Relaxed structures: VPt3

In VPt3, the spins of the V atoms were started parallel, alternating in sign from one plane of V to the next, or absent. The atoms, the lattice and the sizes of the moments relaxed in each state.

VPt3 (P63/mmc), spins ferromagnetic, relaxed in r2SCAN:
{"group": "P6_3/mmc", "cell": {"a": 5.504, "c": 4.489}, "sites": [["Pt", "6h", 0.1693, 0.3386, 0.25], ["V", "2d", "1/3", "2/3", 0.75]]}

VPt3 (P63/mmc), spins ferromagnetic, relaxed in PBEsol:
{"group": "P6_3/mmc", "cell": {"a": 5.46, "c": 4.469}, "sites": [["Pt", "6h", 0.1699, 0.3398, 0.25], ["V", "2d", "1/3", "2/3", 0.75]]}

VPt3 (P63/mmc), spins ferromagnetic, relaxed in r2SCAN+rVV10:
{"group": "P6_3/mmc", "cell": {"a": 5.485, "c": 4.473}, "sites": [["Pt", "6h", 0.1692, 0.3385, 0.25], ["V", "2d", "1/3", "2/3", 0.75]]}

VPt3 (P63/mmc), spins ferromagnetic, relaxed in HSE06:
{"group": "P6_3/mmc", "cell": {"a": 5.488, "c": 4.505}, "sites": [["Pt", "6h", 0.1681, 0.3363, 0.25], ["V", "2d", "1/3", "2/3", 0.75]]}

VPt3 (P63/mmc), spins alternating (0001) planes, relaxed in r2SCAN:
{"group": "P6_3/mmc", "cell": {"a": 5.497, "c": 4.508}, "sites": [["Pt", "6h", 0.1692, 0.3383, 0.75], ["V", "2c", "1/3", "2/3", 0.25]]}

VPt3 (P63/mmc), spins alternating (0001) planes, relaxed in PBEsol:
{"group": "P6_3/mmc", "cell": {"a": 5.462, "c": 4.468}, "sites": [["Pt", "6h", 0.1699, 0.3398, 0.75], ["V", "2c", "1/3", "2/3", 0.25]]}

VPt3 (P63/mmc), spins alternating (0001) planes, relaxed in r2SCAN+rVV10:
{"group": "P6_3/mmc", "cell": {"a": 5.478, "c": 4.491}, "sites": [["Pt", "6h", 0.1692, 0.3383, 0.25], ["V", "2d", "1/3", "2/3", 0.75]]}

VPt3 (P63/mmc), spins alternating (0001) planes, relaxed in HSE06:
{"group": "P6_3/mmc", "cell": {"a": 5.481, "c": 4.526}, "sites": [["Pt", "6h", 0.1678, 0.3357, 0.25], ["V", "2d", "1/3", "2/3", 0.75]]}

VPt3 (P63/mmc), no spin, relaxed in r2SCAN:
{"group": "P6_3/mmc", "cell": {"a": 5.475, "c": 4.512}, "sites": [["Pt", "6h", 0.1701, 0.3403, 0.25], ["V", "2d", "1/3", "2/3", 0.75]]}

VPt3 (P63/mmc), no spin, relaxed in PBEsol:
{"group": "P6_3/mmc", "cell": {"a": 5.454, "c": 4.475}, "sites": [["Pt", "6h", 0.1701, 0.3402, 0.25], ["V", "2d", "1/3", "2/3", 0.75]]}

VPt3 (P63/mmc), no spin, relaxed in r2SCAN+rVV10:
{"group": "P6_3/mmc", "cell": {"a": 5.456, "c": 4.496}, "sites": [["Pt", "6h", 0.1701, 0.3401, 0.25], ["V", "2d", "1/3", "2/3", 0.75]]}

VPt3 (P63/mmc), no spin, relaxed in HSE06:
{"group": "P6_3/mmc", "cell": {"a": 5.436, "c": 4.523}, "sites": [["Pt", "6h", 0.1699, 0.3398, 0.25], ["V", "2d", "1/3", "2/3", 0.75]]}
